Crystal record: Ru3ZnSiGe (I4/mmm)

Ru3ZnSiGe was modelled from Ru3ZnSi2 (P4/mmm) by replacing 50% of the Si by Ge in an ordered pattern.

The geometry is from r2SCAN (our DFT code, 500 eV cutoff) under symmetry constraints. Values from the hybrid HSE06 (our DFT code), PBEsol (our DFT code) and the machine-learned potential MACE-MPA-0 follow a separate relaxation.

Computing times, on virtual CPUs of a shared AMD EPYC server
Method | k-points | One run
r2SCAN (our DFT code) | 7×7×7 | 61 s on 1 CPU
PBEsol (our DFT code) | 7×7×7 | 52 s on 1 CPU
OFR2 (VASP) | 7×7×7 | not given
r2SCAN+SOC (our DFT code) | 7×7×7 | 1.7 min on 2 CPUs
HSE06 (our DFT code) | 7×7×7 | 68 s on 12 CPUs
MACE-MPA-0 | n/a | under 1 s on 1 CPU
One run is the wall time to compute the 12-atom cell from scratch, at fixed geometry with those k-points, plus any analysis of its bands, orbitals and charges, which differs between methods.

HSE06 tends to make a metal's bands too wide and its moments too large, so a GGA is often nearer to measurement. The density of states is a broadened average over interpolated bands, and can be 20% or more from the value at the Fermi level itself.

data_Ru3ZnSiGe
_symmetry_space_group_name_H-M 'I4/mmm'
_symmetry_Int_Tables_number 139
_cell_length_a 4.185
_cell_length_b 4.185
_cell_length_c 17.972
_cell_angle_alpha 90
_cell_angle_beta 90
_cell_angle_gamma 90
loop_
_atom_site_label
_atom_site_fract_x
_atom_site_fract_y
_atom_site_fract_z
Ge1 0 0 0.3344
Si1 0 0 0.163
Zn1 0 0 0.5
Zn2 0 0 0
Ru1 0 0.5 0.25
Ru2 0 0.5 0.0903

At 0 K, PBEsol finds no imaginary vibration at the zone centre, though HSE06 finds it unstable, with imaginary vibration at the zone centre (down to 70i cm⁻¹).

Property | r2SCAN | HSE06 | PBEsol | MACE-MPA-0
Formation energy (eV/atom) | −0.321 | −0.465 | −0.349 | −0.313
Volume per atom (Å³) | 13.12 | 13.02 | 13.01 | 13.42
Bulk modulus (GPa) | n/a | 232 | 231 | 210
Density of states within 0.4 eV of E_F (states/eV per atom) | 0.58 | 0.39 | 0.61 | n/a
Shear modulus (GPa) | n/a | n/a | 87 | 90
Debye temperature from elasticity (K) | n/a | n/a | 419 | 427

It has no band gap in r2SCAN, and the states at the Fermi level are mainly Ru d. It has none in HSE06 either.